Relaxed structures: Y4Pd4AlBi

A uniaxial stress strained Y4Pd4AlBi along [100]. Positive strain is tensile. The atoms and the rest of the lattice relaxed, so that the only stress is the imposed one.

Y4Pd4AlBi (P4/m), -3% uniaxial strain along [100], relaxed in PBE (Quantum ESPRESSO):
{"group": "P2/m", "cell": {"a": 7.369, "b": 3.942, "c": 7.648, "beta": 90.01}, "sites": [["Al", "1g", 0.5, 0, 0.5], ["Bi", "1a", 0, 0, 0], ["Pd", "2m", 0.1477, 0, 0.3894], ["Pd", "2m", 0.3881, 0, 0.8543], ["Y", "2n", 0.1803, 0.5, 0.6715], ["Y", "2n", 0.3264, 0.5, 0.1799]]}

Y4Pd4AlBi (P4/m), -1.5% uniaxial strain along [100], relaxed in PBE (Quantum ESPRESSO):
{"group": "P2/m", "cell": {"a": 7.483, "b": 3.91, "c": 7.624, "beta": 90.03}, "sites": [["Al", "1g", 0.5, 0, 0.5], ["Bi", "1a", 0, 0, 0], ["Pd", "2m", 0.146, 0, 0.3889], ["Pd", "2m", 0.3876, 0, 0.8555], ["Y", "2n", 0.181, 0.5, 0.6713], ["Y", "2n", 0.3278, 0.5, 0.181]]}

Y4Pd4AlBi (P4/m), +1.5% uniaxial strain along [100], relaxed in PBE (Quantum ESPRESSO):
{"group": "P2/m", "cell": {"a": 7.566, "b": 3.857, "c": 7.711, "beta": 90.08}, "sites": [["Al", "1g", 0.5, 0, 0.5], ["Bi", "1a", 0, 0, 0], ["Pd", "2m", 0.1445, 0, 0.3891], ["Pd", "2m", 0.3872, 0, 0.8576], ["Y", "2n", 0.1814, 0.5, 0.671], ["Y", "2n", 0.3284, 0.5, 0.1817]]}

Y4Pd4AlBi (P4/m), +3% uniaxial strain along [100], relaxed in PBE (Quantum ESPRESSO):
{"group": "P2/m", "cell": {"a": 7.542, "b": 3.828, "c": 7.825, "beta": 90.18}, "sites": [["Al", "1g", 0.5, 0, 0.5], ["Bi", "1a", 0, 0, 0], ["Pd", "2m", 0.1447, 0, 0.3901], ["Pd", "2m", 0.3857, 0, 0.8601], ["Y", "2n", 0.1815, 0.5, 0.6705], ["Y", "2n", 0.3287, 0.5, 0.1823]]}

Y4Pd4AlBi (P4/m), +3% uniaxial strain along [100], other dimensions held, relaxed in PBE (Quantum ESPRESSO):
{"group": "P2/m", "cell": {"a": 7.597, "b": 3.882, "c": 7.825, "beta": 90.0}, "sites": [["Al", "1g", 0.5, 0, 0.5], ["Bi", "1a", 0, 0, 0], ["Pd", "2m", 0.1459, 0, 0.6086], ["Pd", "2m", 0.3879, 0, 0.1419], ["Y", "2n", 0.1818, 0.5, 0.329], ["Y", "2n", 0.3284, 0.5, 0.8175]]}
